Crystal record: Lu2Mn3B2P4 (Cmmm)

The starting structure is that of Tm2Ni3B6 (Cmmm), with Ni replaced by Mn, Tm replaced by Lu, and the B on one of its sites replaced by P.

Method
VASP relaxed the atoms and the lattice in PBE, with PBE PAW potentials (B, P, Mn_pv, Lu_3), a 520 eV cutoff, Gaussian smearing of 0.1 eV and 4×4×7 k-points along the computed cell's own vectors. The spins are collinear and spin–orbit coupling is left out, so no moment has an orbital part. An atom's moment is the part within a sphere round it, so the atoms' moments needn't add up to the cell's. In a test, such moments on V to Ni lay typically 0.2 to 0.4 μB from measured ordered moments. In a test, a search of spin orders like the one below ended with antiparallel spins for three in four known antiferromagnets, and with parallel ones for seven in eight ferromagnets.

Computing times, on virtual CPUs of a shared Intel Xeon server
Method | k-points | Work | Runs | Total CPU time
PBE (VASP) | 4×4×7 | 1 cell of 11 atoms, relaxed | 8 | 6.5 h
A total includes any relaxation, mostly from another method's geometry, and further runs for band edges, spin states, other properties or references, whose cells and meshes can differ.

The PBE formation energy is against the pure elements, each relaxed by the same method, and has no fitted corrections. In a test on known compounds, such values lay typically 0.05 eV per atom from measured enthalpies, and over 0.18 in one case of ten. It doesn't show whether the crystal is stable against other compounds.

Results
Property | Method and value
Net spin moment of the 11-atom cell | PBE gives 3.07 μB
Formation energy | PBE gives −0.530 eV/atom
Volume | PBE gives 13.25 Å³ per atom

In PBE the state given has parallel spins, and no gap or one of under 0.1 eV. Its spins started with sizes of 4 μB on Mn. The crystal was first relaxed from a start with parallel spins, and two other patterns of signs were then tried at that geometry. The first state is the one given. The nearest other had antiparallel spins that cancel, and lay 12 meV per atom of Mn above it. An order that wasn't tried may lie lower. The relaxation kept the symmetry of the atoms and their starting spins. Any distortions of under 0.02 Å were then averaged out.

Structure
The crystal is orthorhombic, Cmmm (No. 65), with a = 8.570 Å, b = 9.509 Å, c = 3.577 Å. These and the sites are of the conventional cell, and the computed one has 11 atoms.

Element | Site | Position | Spin moment in PBE (μB)
B | 4h | 0.4030, 0, 1/2 | −0.01
P | 8q | 0.2162, 0.1409, 1/2 | −0.01
Mn | 2d | 0, 0, 1/2 | 2.45
Mn | 4g | 0.2380, 0, 0 | 0.31
Lu | 4i | 0, 0.2999, 0 | −0.01